Relaxed structures: Ni3Ge

In Ni3Ge, every Ge atom was replaced by Si or Pt. Each began in the structure of Ni3Ge, and the atoms and the lattice relaxed within its symmetry.

Ni3Ge (Pm-3m), relaxed in vdW-DF2 (SIESTA):
{"group": "Pm-3m", "cell": {"a": 3.681}, "sites": [["Ge", "1a", 0, 0, 0], ["Ni", "3c", 0, 0.5, 0.5]]}

Ni3Pt (Pm-3m), spin-polarized, relaxed in vdW-DF2 (SIESTA):
{"group": "Pm-3m", "cell": {"a": 3.763}, "sites": [["Ni", "3c", 0, 0.5, 0.5], ["Pt", "1a", 0, 0, 0]]}

Ni3Si (Pm-3m), held on the lattice of Ni3Ge, spin-polarized, relaxed in r2SCAN (VASP):
{"group": "Pm-3m", "cell": {"a": 3.536}, "sites": [["Ni", "3c", 0, 0.5, 0.5], ["Si", "1a", 0, 0, 0]]}
